Relaxed structures: Ag2CuAl2

One point defect at a time was put into Ag2CuAl2: Al vacancy; Al-on-Ag antisite; Cu interstitial. The perfect cell has 35 atoms. Its lattice was held, and the atoms relaxed.

Ag2CuAl2 (R-3m), relaxed in PBEsol:
{"group": "R-3m", "cell": {"a": 2.858, "c": 32.159}, "sites": [["Ag", "6c", 0, 0, 0.2039], ["Al", "6c", 0, 0, 0.3943], ["Cu", "3a", 0, 0, 0]]}

A neutral Al vacancy in Ag2CuAl2 (R-3m), 35-atom cell, relaxed in r2SCAN:
{"group": "R3", "cell": {"a": 7.575, "c": 32.535}, "sites": [["Ag", "3a", 0, 0, 0.0815], ["Ag", "3a", 0, 0, 0.489], ["Ag", "9b", 0.0471, 0.8096, 0.7482], ["Ag", "9b", 0.0499, 0.8116, 0.1565], ["Ag", "9b", 0.1387, 0.4284, 0.0811], ["Ag", "9b", 0.144, 0.4297, 0.4899], ["Al", "3a", 0, 0, 0.8935], ["Al", "9b", 0.0468, 0.8114, 0.5582], ["Al", "9b", 0.058, 0.8138, 0.3464], ["Al", "9b", 0.1433, 0.4286, 0.6796], ["Al", "9b", 0.1457, 0.4268, 0.8919], ["Cu", "3a", 0, 0, 0.2858], ["Cu", "9b", 0.0365, 0.7915, 0.9531], ["Cu", "9b", 0.1345, 0.4233, 0.2852]]}

A neutral Al vacancy in Ag2CuAl2 (R-3m), 35-atom cell, relaxed in PBEsol:
{"group": "R3", "cell": {"a": 7.56, "c": 32.159}, "sites": [["Ag", "3a", 0, 0, 0.5112], ["Ag", "3a", 0, 0, 0.9185], ["Ag", "9b", 0.0444, 0.2385, 0.5854], ["Ag", "9b", 0.0471, 0.2368, 0.177], ["Ag", "9b", 0.1433, 0.7137, 0.9183], ["Ag", "9b", 0.1449, 0.7161, 0.5103], ["Al", "3a", 0, 0, 0.107], ["Al", "9b", 0.0493, 0.2401, 0.9867], ["Al", "9b", 0.0506, 0.2396, 0.7747], ["Al", "9b", 0.1439, 0.7139, 0.1091], ["Al", "9b", 0.1461, 0.7252, 0.3199], ["Cu", "3a", 0, 0, 0.7139], ["Cu", "9b", 0.0439, 0.2356, 0.3813], ["Cu", "9b", 0.1267, 0.7038, 0.7136]]}

A neutral Al-on-Ag antisite in Ag2CuAl2 (R-3m), 35-atom cell, relaxed in r2SCAN:
{"group": "R3", "cell": {"a": 7.575, "c": 32.535}, "sites": [["Ag", "3a", 0, 0, 0.2038], ["Ag", "9b", 0.0475, 0.8102, 0.87], ["Ag", "9b", 0.0512, 0.8096, 0.4625], ["Ag", "9b", 0.142, 0.425, 0.7958], ["Ag", "9b", 0.1446, 0.4286, 0.2043], ["Al", "3a", 0, 0, 0.3939], ["Al", "3a", 0, 0, 0.6064], ["Al", "3a", 0, 0, 0.7994], ["Al", "9b", 0.0464, 0.8089, 0.2727], ["Al", "9b", 0.0483, 0.8102, 0.0605], ["Al", "9b", 0.1431, 0.4287, 0.6058], ["Al", "9b", 0.1454, 0.4317, 0.3939], ["Cu", "3a", 0, 0, 0.9998], ["Cu", "9b", 0.0479, 0.8081, 0.6667], ["Cu", "9b", 0.1414, 0.4282, 0]]}

A neutral Al-on-Ag antisite in Ag2CuAl2 (R-3m), 35-atom cell, relaxed in PBEsol:
{"group": "R3", "cell": {"a": 7.56, "c": 32.159}, "sites": [["Ag", "3a", 0, 0, 0.7964], ["Ag", "9b", 0.0491, 0.238, 0.4626], ["Ag", "9b", 0.0498, 0.2416, 0.8708], ["Ag", "9b", 0.1426, 0.7172, 0.2041], ["Ag", "9b", 0.1432, 0.7142, 0.7966], ["Al", "3a", 0, 0, 0.1996], ["Al", "3a", 0, 0, 0.394], ["Al", "3a", 0, 0, 0.6058], ["Al", "9b", 0.0471, 0.2353, 0.2726], ["Al", "9b", 0.0477, 0.2379, 0.0611], ["Al", "9b", 0.1428, 0.7136, 0.3943], ["Al", "9b", 0.143, 0.7145, 0.6057], ["Cu", "3a", 0, 0, 0.0001], ["Cu", "9b", 0.0474, 0.239, 0.6667], ["Cu", "9b", 0.1412, 0.7145, 0.0001]]}

A neutral Cu interstitial in Ag2CuAl2 (R-3m), 35-atom cell, relaxed in r2SCAN (doubtful: the cells may differ in a second way, such as a distortion that only some of them made, so their differences needn't come from the stated change):
36
Lattice="5.7258 -4.9587 0 -7.1573 -2.4793 0 -1.4315 4.1322 -10.845" pbc="T T T"
Cu 0.64 1.58 -10.763
Cu -4.226 1.72 -10.843
Al -2.749 -2.163 -9.072
Al 1.674 0.239 -8.976
Al 0.051 -2.294 -8.936
Al -1.103 0.274 -8.878
Al -4.163 0.268 -8.781
Al -2.858 2.703 -8.772
Al -7.124 0.294 -8.739
Ag -2.672 -0.696 -6.771
Ag 0.222 -0.702 -6.763
Ag -4.087 -3.136 -6.711
Ag -5.575 -0.699 -6.694
Ag 1.559 -3.172 -6.567
Ag -1.265 -3.136 -6.619
Ag -1.319 1.791 -6.641
Ag -1.24 -0.1 -4.386
Ag -1.218 -5.057 -4.297
Ag -5.551 -2.584 -4.322
Ag -4.067 -0.084 -4.283
Ag -2.748 -2.593 -4.217
Ag 3.005 -2.566 -4.159
Ag 0.102 -2.543 -4.152
Al 4.601 -3.629 -2.2
Al -1.457 -3.63 -2.068
Al 1.405 -3.504 -2.076
Al -5.354 -1.097 -2.143
Al -2.426 -1.047 -2.105
Cu 0.316 -0.794 -2.064
Al -4.213 -3.604 -1.87
Cu 1.971 -5.08 -0.169
Cu -0.391 -4.825 -0.15
Cu 4.479 -4.971 -0.057
Cu -2.748 -4.931 -0.105
Al -0.259 -2.234 -0.141
Cu -5.608 -2.46 -0.014

A neutral Cu interstitial in Ag2CuAl2 (R-3m), 35-atom cell, relaxed in PBEsol (doubtful: this method may have relaxed the cell to another structure than the given one):
36
Lattice="5.7151 -4.9494 0 -7.1439 -2.4747 0 -1.4288 4.1245 -10.7195" pbc="T T T"
Cu 0.412 1.615 -10.676
Al 0.075 -1.967 -8.903
Al -2.666 -1.908 -8.908
Al 1.704 0.528 -8.872
Al -4.09 0.518 -8.671
Al -1.151 0.547 -8.699
Al 2.891 -1.975 -8.648
Al -7.005 0.496 -8.617
Ag 0.231 -0.206 -6.658
Ag 1.529 -2.679 -6.551
Ag -4.092 -2.648 -6.65
Ag -1.281 -2.649 -6.633
Ag -5.544 -0.207 -6.563
Ag -2.659 -0.197 -6.612
Ag -1.307 2.277 -6.536
Ag -1.212 -0.553 -4.274
Ag -2.733 -3.065 -4.213
Ag 0.064 -3.016 -4.168
Ag 2.942 -3.028 -4.168
Ag -6.974 -0.598 -4.219
Ag -4.065 -0.552 -4.202
Ag 1.618 -0.57 -4.244
Al -1.45 -3.982 -2.074
Al 4.349 -3.87 -2.134
Al 1.365 -3.709 -2.072
Al -2.426 -1.386 -2.133
Al -5.478 -1.33 -2.141
Cu 0.315 -1.112 -1.988
Al -4.233 -3.813 -1.925
Cu 2.42 -4.935 -0.23
Cu -2.699 -4.924 -0.07
Cu -0.055 -4.847 -0.116
Cu -3.122 -2.463 -0.055
Al -0.624 -2.403 -0.123
Cu 4.821 -4.919 0
Cu -5.59 -2.462 -0.01
